Relaxed structures: GaNH2

In GaNH2, every Ga atom was replaced by Al or In. Each began in the structure of GaNH2, and the atoms and the lattice relaxed within its symmetry.

GaNH2 (R3m), relaxed in rev-vdW-DF2 (Quantum ESPRESSO):
{"group": "R3m", "cell": {"a": 3.208, "c": 14.142}, "sites": [["Ga", "3a", 0, 0, 0.999], ["H", "3a", 0, 0, 0.1103], ["H", "3a", 0, 0, 0.5464], ["N", "3a", 0, 0, 0.6193]]}

GaNH2 (started in R3m), relaxed in r2SCAN+D4 (VASP):
{"group": "Cm", "cell": {"a": 5.514, "b": 3.185, "c": 5.002, "beta": 111.4}, "sites": [["Ga", "2a", 0.4996, 0.5, 0.9989], ["H", "2a", 0.387, 0.5, 0.6632], ["H", "2a", 0.451, 0, 0.3576], ["N", "2a", 0.379, 0, 0.1384]]}

GaNH2 (started in R3m), relaxed in HSE06+D3(BJ) (VASP):
{"group": "Cm", "cell": {"a": 5.495, "b": 3.172, "c": 4.94, "beta": 111.91}, "sites": [["Ga", "2a", 0.0012, 0, 0.0011], ["H", "2a", 0.0461, 0.5, 0.6383], ["H", "2a", 0.1156, 0, 0.3423], ["N", "2a", 0.1207, 0.5, 0.8603]]}

GaNH2 (started in R3m), relaxed in PBEsol+D3 (SIESTA):
{"group": "Cm", "cell": {"a": 5.511, "b": 3.181, "c": 4.818, "beta": 112.55}, "sites": [["Ga", "2a", 0.002, 0, 0.0035], ["H", "2a", 0.0406, 0.5, 0.622], ["H", "2a", 0.1212, 0, 0.3593], ["N", "2a", 0.1197, 0.5, 0.8572]]}

AlNH2 (Cm), unstable to distortion according to a learned potential, relaxed in rev-vdW-DF2 (Quantum ESPRESSO):
{"group": "Cm", "cell": {"a": 5.457, "b": 3.15, "c": 4.997, "beta": 111.61}, "sites": [["Al", "2a", 0.4985, 0.5, 0.993], ["H", "2a", 0.0468, 0.5, 0.6424], ["H", "2a", 0.1159, 0, 0.3412], ["N", "2a", 0.1222, 0.5, 0.8654]]}

AlNH2 (Cm), unstable to distortion according to a learned potential, relaxed in r2SCAN+D4 (VASP):
{"group": "Cm", "cell": {"a": 5.402, "b": 3.119, "c": 4.949, "beta": 111.21}, "sites": [["Al", "2a", 0.0017, 0, 0.0075], ["H", "2a", 0.387, 0.5, 0.6605], ["H", "2a", 0.4508, 0, 0.3563], ["N", "2a", 0.3769, 0, 0.1337]]}

AlNH2 (Cm), unstable to distortion according to a learned potential, relaxed in HSE06+D3(BJ) (VASP):
{"group": "Cm", "cell": {"a": 5.379, "b": 3.107, "c": 4.875, "beta": 111.26}, "sites": [["Al", "2a", 0.0017, 0, 0.0068], ["H", "2a", 0.3862, 0.5, 0.655], ["H", "2a", 0.4512, 0, 0.3608], ["N", "2a", 0.3774, 0, 0.1355]]}

AlNH2 (Cm), unstable to distortion according to a learned potential, relaxed in PBEsol+D3 (SIESTA):
{"group": "Cm", "cell": {"a": 5.405, "b": 3.12, "c": 4.768, "beta": 112.17}, "sites": [["Al", "2a", 0.4988, 0.5, 0.9945], ["H", "2a", 0.0418, 0.5, 0.6228], ["H", "2a", 0.1217, 0, 0.3635], ["N", "2a", 0.1212, 0.5, 0.8613]]}

InNH2 (R3m), relaxed in rev-vdW-DF2 (Quantum ESPRESSO):
{"group": "R3m", "cell": {"a": 3.556, "c": 14.61}, "sites": [["H", "3a", 0, 0, 0.453], ["H", "3a", 0, 0, 0.8803], ["In", "3a", 0, 0, 0.0006], ["N", "3a", 0, 0, 0.3826]]}

InNH2 (started in R3m), relaxed in r2SCAN+D4 (VASP):
{"group": "Cm", "cell": {"a": 6.124, "b": 3.536, "c": 5.253, "beta": 112.82}, "sites": [["H", "2a", 0.3807, 0.5, 0.6436], ["H", "2a", 0.4526, 0, 0.3604], ["In", "2a", 0.0008, 0, 0.0043], ["N", "2a", 0.3825, 0, 0.1497]]}

InNH2 (started in R3m), relaxed in HSE06+D3(BJ) (VASP):
{"group": "Cm", "cell": {"a": 6.093, "b": 3.516, "c": 5.123, "beta": 113.38}, "sites": [["H", "2a", 0.0447, 0.5, 0.6319], ["H", "2a", 0.1227, 0, 0.3663], ["In", "2a", 0.4993, 0.5, 0.9957], ["N", "2a", 0.1168, 0.5, 0.8481]]}

InNH2 (started in R3m), relaxed in PBEsol+D3 (SIESTA):
{"group": "Cm", "cell": {"a": 6.127, "b": 3.537, "c": 4.992, "beta": 114.16}, "sites": [["H", "2a", 0.3711, 0.5, 0.6157], ["H", "2a", 0.4611, 0, 0.3851], ["In", "2a", 0.5, 0.5, 0.0021], ["N", "2a", 0.3843, 0, 0.1552]]}

AlNH2 (Cm), held on the lattice of GaNH2, relaxed in rev-vdW-DF2 (Quantum ESPRESSO):
{"group": "Cm", "cell": {"a": 5.557, "b": 3.208, "c": 5.073, "beta": 111.64}, "sites": [["Al", "2a", 0.4979, 0.5, 0.9911], ["H", "2a", 0.049, 0.5, 0.6482], ["H", "2a", 0.1135, 0, 0.3347], ["N", "2a", 0.1231, 0.5, 0.8681]]}

AlNH2 (Cm), held on the lattice of GaNH2, relaxed in r2SCAN+D4 (VASP):
{"group": "Cm", "cell": {"a": 5.514, "b": 3.185, "c": 5.001, "beta": 111.38}, "sites": [["Al", "2a", 0.0026, 0, 0.0098], ["H", "2a", 0.3888, 0.5, 0.6655], ["H", "2a", 0.4491, 0, 0.3518], ["N", "2a", 0.376, 0, 0.131]]}

AlNH2 (Cm), held on the lattice of GaNH2, relaxed in HSE06+D3(BJ) (VASP):
{"group": "Cm", "cell": {"a": 5.495, "b": 3.172, "c": 4.941, "beta": 111.93}, "sites": [["Al", "2a", 0.4977, 0.5, 0.9909], ["H", "2a", 0.0478, 0.5, 0.6437], ["H", "2a", 0.115, 0, 0.3401], ["N", "2a", 0.123, 0.5, 0.8673]]}

AlNH2 (Cm), held on the lattice of GaNH2, relaxed in PBEsol+D3 (SIESTA):
{"group": "Cm", "cell": {"a": 5.51, "b": 3.181, "c": 4.814, "beta": 112.44}, "sites": [["Al", "2a", 0.4981, 0.5, 0.992], ["H", "2a", 0.0429, 0.5, 0.6268], ["H", "2a", 0.1205, 0, 0.3593], ["N", "2a", 0.122, 0.5, 0.8639]]}
